Crystal record: Na2NiF5 (C2/m)

The starting structure is that of K2FeF5 (C2/m), with Fe replaced by Ni, and K replaced by Na.

Method
VASP relaxed the atoms and the lattice in PBE+U, with PBE PAW potentials (F, Na_pv, Ni_pv), a 520 eV cutoff, Gaussian smearing of 0.05 eV, U = 6.2 eV on Ni d and 5×5×3 k-points along the computed cell's own vectors. r2SCAN was run once at that geometry, with no U, from the same starting spins. The spins are collinear and spin–orbit coupling is left out, so no moment has an orbital part. An atom's moment is the part within a sphere round it, so the atoms' moments needn't add up to the cell's. In a test, such moments on V to Ni lay typically 0.2 to 0.4 μB from measured ordered moments. In a test, a search of spin orders like the one below ended with antiparallel spins for three in four known antiferromagnets, and with parallel ones for seven in eight ferromagnets.

Computing times, on virtual CPUs of a shared Intel Xeon server
Method | k-points | Work | Runs | Total CPU time
PBE+U (VASP) | 5×5×3 | 1 cell of 16 atoms, relaxed | 25 | 9.8 h
r2SCAN (VASP) | 5×5×3 | 1 cell of 16 atoms, fixed geometry | 1 | 67 min
A total includes any relaxation, mostly from another method's geometry, and further runs for band edges, spin states, other properties or references, whose cells and meshes can differ.

A machine-learned potential finds that the relaxed structure, once disturbed, distorts and gains about 9 meV per atom or more. The PBE+U formation energy is against the pure elements, each relaxed by the same method but with no U on Ni. It includes the fitted corrections of Wang et al. (2021) that the Materials Project uses: −0.462 eV for each F and −2.541 eV for each Ni. In a test on known compounds, such values lay typically 0.05 eV per atom from measured enthalpies, and over 0.18 in one case of ten. It doesn't show whether the crystal is stable against other compounds.

Structure
The crystal is monoclinic (C2/m). Its 16-atom cell in JSON:
{"lattice_angstrom": [[5.7961, -2.7656, 0.0366], [5.7961, 2.7656, 0.0366], [-3.0487, 0.0, 6.3942]], "species": ["F", "F", "F", "F", "F", "F", "F", "F", "F", "F", "Na", "Na", "Na", "Na", "Ni", "Ni"], "fractional": [[0.5, 0.0, 0.5], [0.0, 0.5, 0.5], [0.959, 0.959, 0.6877], [0.041, 0.041, 0.3123], [0.6374, 0.6374, 0.687], [0.3626, 0.3626, 0.313], [0.6051, 0.1049, 0.9176], [0.1049, 0.6051, 0.9176], [0.3949, 0.8951, 0.0824], [0.8951, 0.3949, 0.0824], [0.5375, 0.5375, 0.2522], [0.4625, 0.4625, 0.7478], [0.8278, 0.8278, 0.1868], [0.1722, 0.1722, 0.8132], [0.8069, 0.8069, 0.7169], [0.1931, 0.1931, 0.2831]]}

Spin moments in μB, in the same order of atoms:
PBE+U: 0.00 0.00 0.13 −0.13 0.12 −0.12 0.11 0.11 −0.11 −0.11 0.00 0.00 0.00 0.00 2.30 −2.30
r2SCAN: 0.00 0.00 0.16 −0.16 0.14 −0.14 0.13 0.13 −0.13 −0.13 0.00 0.00 0.00 0.00 2.16 −2.16

Results
Property | Method and value
Net spin moment of the 16-atom cell | PBE+U gives 0.00 μB, r2SCAN gives 0.00 μB
Formation energy | PBE+U gives −2.473 eV/atom
Volume | PBE+U gives 12.85 Å³ per atom

In PBE+U the state given has antiparallel spins that cancel, and a gap at the computed k-points. Its spins started with sizes of 3 μB on Ni. The crystal was first relaxed from a start with parallel spins, and one other pattern of signs was then tried at that geometry. That lay 56 meV per atom of Ni below the first state, so it was relaxed in its turn and is the one given. The first had parallel spins, with a net moment of 6.00 μB for this cell. An order that wasn't tried may lie lower. The same was done from low starting moments on Ni, which ended 4 meV per atom higher, with up to 1.0 μB on Ni. The relaxation kept the symmetry of the atoms and their starting spins. Any distortions of under 0.02 Å were then averaged out.